Relaxed structures: Mg2Sc3Hf

In Mg2Sc3Hf, a fraction x of the Hf atoms was replaced by Zr. Every composition used one cell of 12 atoms with 2 of these sites, and the atoms and the lattice relaxed.

Mg2Sc3Hf (P4/mmm), relaxed in r2SCAN (our DFT code):
{"group": "P4/mmm", "cell": {"a": 3.249, "c": 13.307}, "sites": [["Hf", "1d", 0.5, 0.5, 0.5], ["Mg", "2h", 0.5, 0.5, 0.1658], ["Sc", "1a", 0, 0, 0], ["Sc", "2g", 0, 0, 0.3383]]}

Mg2Sc3Hf (P4/mmm), relaxed in PBEsol (our DFT code):
{"group": "P4/mmm", "cell": {"a": 3.206, "c": 13.233}, "sites": [["Hf", "1d", 0.5, 0.5, 0.5], ["Mg", "2h", 0.5, 0.5, 0.1662], ["Sc", "1a", 0, 0, 0], ["Sc", "2g", 0, 0, 0.34]]}

Mg2Sc3Hf (P4/mmm), relaxed in LDA (VASP):
{"group": "P4/mmm", "cell": {"a": 3.16, "c": 13.08}, "sites": [["Hf", "1d", 0.5, 0.5, 0.5], ["Mg", "2h", 0.5, 0.5, 0.1662], ["Sc", "1a", 0, 0, 0], ["Sc", "2g", 0, 0, 0.3403]]}

Mg2Sc3Hf (P4/mmm), relaxed in SOGGA (VASP):
{"group": "P4/mmm", "cell": {"a": 3.206, "c": 13.218}, "sites": [["Hf", "1d", 0.5, 0.5, 0.5], ["Mg", "2h", 0.5, 0.5, 0.1664], ["Sc", "1a", 0, 0, 0], ["Sc", "2g", 0, 0, 0.3398]]}

Mg2Sc3Hf (P4/mmm), relaxed in r2SCAN+SOC (our DFT code):
{"group": "P4/mmm", "cell": {"a": 3.25, "c": 13.286}, "sites": [["Hf", "1d", 0.5, 0.5, 0.5], ["Mg", "2h", 0.5, 0.5, 0.166], ["Sc", "1a", 0, 0, 0], ["Sc", "2g", 0, 0, 0.3386]]}

Mg2Sc3Hf (P4/mmm), relaxed in HSE06 (our DFT code):
{"group": "P4/mmm", "cell": {"a": 3.267, "c": 13.248}, "sites": [["Hf", "1d", 0.5, 0.5, 0.5], ["Mg", "2h", 0.5, 0.5, 0.1654], ["Sc", "1a", 0, 0, 0], ["Sc", "2g", 0, 0, 0.3378]]}

Mg2Sc3Hf (P4/mmm), relaxed in vdW-DF-C09 (SIESTA):
{"group": "P4/mmm", "cell": {"a": 3.194, "c": 13.321}, "sites": [["Hf", "1d", 0.5, 0.5, 0.5], ["Mg", "2h", 0.5, 0.5, 0.1666], ["Sc", "1a", 0, 0, 0], ["Sc", "2g", 0, 0, 0.3399]]}

Mg4Sc6HfZr (I4/mmm), relaxed in PBEsol (our DFT code):
{"group": "I4/mmm", "cell": {"a": 4.546, "c": 26.445}, "sites": [["Hf", "2a", 0, 0, 0], ["Mg", "4e", 0, 0, 0.1672], ["Mg", "4e", 0, 0, 0.3329], ["Sc", "4d", 0, 0.5, 0.25], ["Sc", "8g", 0, 0.5, 0.0805], ["Zr", "2b", 0, 0, 0.5]]}

Mg4Sc6HfZr (I4/mmm), relaxed in LDA (VASP):
{"group": "I4/mmm", "cell": {"a": 4.479, "c": 26.147}, "sites": [["Hf", "2a", 0, 0, 0], ["Mg", "4e", 0, 0, 0.1672], ["Mg", "4e", 0, 0, 0.3329], ["Sc", "4d", 0, 0.5, 0.25], ["Sc", "8g", 0, 0.5, 0.0805], ["Zr", "2b", 0, 0, 0.5]]}

Mg4Sc6HfZr (I4/mmm), relaxed in SOGGA (VASP):
{"group": "I4/mmm", "cell": {"a": 4.546, "c": 26.423}, "sites": [["Hf", "2a", 0, 0, 0], ["Mg", "4e", 0, 0, 0.1671], ["Mg", "4e", 0, 0, 0.333], ["Sc", "4d", 0, 0.5, 0.25], ["Sc", "8g", 0, 0.5, 0.0807], ["Zr", "2b", 0, 0, 0.5]]}

Mg4Sc6HfZr (I4/mmm), relaxed in r2SCAN+SOC (our DFT code):
{"group": "I4/mmm", "cell": {"a": 4.611, "c": 26.558}, "sites": [["Hf", "2a", 0, 0, 0], ["Mg", "4e", 0, 0, 0.1673], ["Mg", "4e", 0, 0, 0.3328], ["Sc", "4d", 0, 0.5, 0.25], ["Sc", "8g", 0, 0.5, 0.0814], ["Zr", "2b", 0, 0, 0.5]]}

Mg4Sc6HfZr (I4/mmm), relaxed in HSE06 (our DFT code):
{"group": "I4/mmm", "cell": {"a": 4.634, "c": 26.437}, "sites": [["Hf", "2a", 0, 0, 0], ["Mg", "4e", 0, 0, 0.1675], ["Mg", "4e", 0, 0, 0.3326], ["Sc", "4d", 0, 0.5, 0.25], ["Sc", "8g", 0, 0.5, 0.0815], ["Zr", "2b", 0, 0, 0.5]]}

Mg4Sc6HfZr (I4/mmm), relaxed in vdW-DF-C09 (SIESTA):
{"group": "I4/mmm", "cell": {"a": 4.533, "c": 26.598}, "sites": [["Hf", "2a", 0, 0, 0], ["Mg", "4e", 0, 0, 0.1669], ["Mg", "4e", 0, 0, 0.3332], ["Sc", "4d", 0, 0.5, 0.25], ["Sc", "8g", 0, 0.5, 0.0805], ["Zr", "2b", 0, 0, 0.5]]}

Mg2Sc3Zr (P4/mmm), relaxed in r2SCAN (our DFT code) (doubtful):
{"group": "P4/mmm", "cell": {"a": 3.276, "c": 13.241}, "sites": [["Mg", "2h", 0.5, 0.5, 0.1651], ["Sc", "1a", 0, 0, 0], ["Sc", "2g", 0, 0, 0.3361], ["Zr", "1d", 0.5, 0.5, 0.5]]}

Mg2Sc3Zr (P4/mmm), relaxed in PBEsol (our DFT code):
{"group": "P4/mmm", "cell": {"a": 3.225, "c": 13.192}, "sites": [["Mg", "2h", 0.5, 0.5, 0.1656], ["Sc", "1a", 0, 0, 0], ["Sc", "2g", 0, 0, 0.3382], ["Zr", "1d", 0.5, 0.5, 0.5]]}

Mg2Sc3Zr (P4/mmm), relaxed in HSE06 (our DFT code):
{"group": "P4/mmm", "cell": {"a": 3.288, "c": 13.18}, "sites": [["Mg", "2h", 0.5, 0.5, 0.1649], ["Sc", "1a", 0, 0, 0], ["Sc", "2g", 0, 0, 0.3364], ["Zr", "1d", 0.5, 0.5, 0.5]]}

Mg2Sc3Zr (P4/mmm), relaxed in vdW-DF-C09 (SIESTA):
{"group": "P4/mmm", "cell": {"a": 3.221, "c": 13.234}, "sites": [["Mg", "2h", 0.5, 0.5, 0.1659], ["Sc", "1a", 0, 0, 0], ["Sc", "2g", 0, 0, 0.3379], ["Zr", "1d", 0.5, 0.5, 0.5]]}
